Re2SSe3 (P-3m1)

This crystal was built from Mo2SSe3 (P3m1; itself made from MoSe2 by substitution) by rearranging the S and Se atoms into a pattern of space group P-3m1, then replacing Mo by Re.

PBE+D3(BJ): plane-wave DFT, gave the structure
r2SCAN+D3(BJ): meta-GGA DFT, relaxed for itself

Computing times, on virtual CPUs of a shared Intel Xeon (Granite Rapids) server
Method | k-points | One run
PBE+D3(BJ) | 11×11×1 | 50 s on 1 CPU
r2SCAN+D3(BJ) | 11×11×1 | 42 s on 1 CPU
HSE06 | 6×6×1 | 2.5 min on 2 CPUs
One run is the wall time to compute the 12-atom cell from scratch, at fixed geometry with those k-points, plus any analysis of its bands, orbitals and charges, which differs between methods.

A machine-learned potential finds that this structure, once disturbed, distorts and gains at least 63 meV per atom. The density of states is a broadened average over interpolated bands, and can be 20% or more from the value at the Fermi level itself. The formation energy's elemental references include the S8 molecule.

Formation energy (eV/atom): PBE+D3(BJ) gives −0.184, r2SCAN+D3(BJ) gives −0.205
Volume per atom (Å³): PBE+D3(BJ) gives 18.27, r2SCAN+D3(BJ) gives 19.84
Bulk modulus (GPa): PBE+D3(BJ) gives 53
Density of states within 0.4 eV of E_F (states/eV per atom): PBE+D3(BJ) gives 0.67, r2SCAN+D3(BJ) gives 0.81
Shear modulus (GPa): PBE+D3(BJ) gives 37
Highest phonon at Γ (cm⁻¹): PBE+D3(BJ) gives 358

It has no band gap in PBE+D3(BJ), and the states at the Fermi level are mainly Re d.

At 0 K, PBE+D3(BJ) finds no imaginary vibration at the zone centre.

Trigonal, P-3m1 (No. 164), with a = 3.154 Å, c = 25.450 Å
S 2d (2/3, 1/3, 0.3116)
Se 2d (1/3, 2/3, 0.1967), 2d (1/3, 2/3, 0.0582), 2d (2/3, 1/3, 0.4426)
Re 2d (2/3, 1/3, 0.1276), 2d (1/3, 2/3, 0.3708)